Relaxed structures: Sr2Pd2Bi3

The outermost plane of Bi on both faces of a (100) film of Sr2Pd2Bi3 was replaced by P, As or Sb. The film has 14 atoms in its cell. They relaxed, at the in-plane lattice that an earlier step gave it.

A (100) film of Sr2Pd2Bi3, about 11 Å thick (on the ordered crystal's own axes), relaxed in PBEsol:
14
Lattice="7.9298 0 0 0 4.4856 0 0 0 21.4486" pbc="T T F"
Bi 5.151 2.243 6.505
Sr 7.796 0 6.68
Pd 3.667 0 6.989
Bi 2.177 2.243 8.078
Bi 6.877 2.243 9.253
Pd 0.573 0 9.635
Sr 4.374 0 9.776
Sr 1.804 2.243 11.672
Pd 5.606 2.243 11.813
Bi 7.232 0 12.196
Bi 4.002 0 13.371
Pd 2.511 2.243 14.459
Sr 6.313 2.243 14.769
Bi 1.027 0 14.944

A (100) film of Sr2Pd2Bi3, about 11 Å thick (on the ordered crystal's own axes), with P for the outermost Bi, relaxed in PBEsol:
14
Lattice="7.9298 0 0 0 4.4856 0 0 0 21.4387" pbc="T T F"
Sr 7.36 0 6.696
Pd 4.36 0 6.955
P 5.177 2.243 6.956
Bi 2.124 2.243 8.104
Bi 6.856 2.243 9.312
Pd 0.643 0 9.479
Sr 4.328 0 9.791
Sr 1.85 2.243 11.648
Pd 5.536 2.243 11.959
Bi 7.253 0 12.127
Bi 4.054 0 13.335
P 1.002 0 14.482
Pd 1.819 2.243 14.484
Sr 6.748 2.243 14.743

A (100) film of Sr2Pd2Bi3, about 11 Å thick (on the ordered crystal's own axes), with As for the outermost Bi, relaxed in PBEsol:
14
Lattice="7.9298 0 0 0 4.4856 0 0 0 21.4387" pbc="T T F"
Sr 7.346 0 6.703
As 5.141 2.243 6.85
Pd 4.127 0 6.978
Bi 2.146 2.243 8.059
Bi 6.855 2.243 9.314
Pd 0.621 0 9.509
Sr 4.336 0 9.814
Sr 1.843 2.243 11.625
Pd 5.558 2.243 11.93
Bi 7.253 0 12.124
Bi 4.033 0 13.38
Pd 2.052 2.243 14.461
As 1.038 0 14.589
Sr 6.763 2.243 14.735

A (100) film of Sr2Pd2Bi3, about 11 Å thick (on the ordered crystal's own axes), with Sb for the outermost Bi, relaxed in PBEsol:
14
Lattice="7.9298 0 0 0 4.4856 0 0 0 21.4387" pbc="T T F"
Sb 5.147 2.243 6.637
Sr 7.614 0 6.679
Pd 3.844 0 6.963
Bi 2.16 2.243 8.042
Bi 6.869 2.243 9.285
Pd 0.597 0 9.591
Sr 4.353 0 9.786
Sr 1.826 2.243 11.652
Pd 5.582 2.243 11.848
Bi 7.24 0 12.154
Bi 4.019 0 13.397
Pd 2.335 2.243 14.475
Sb 1.031 0 14.802
Sr 6.495 2.243 14.76
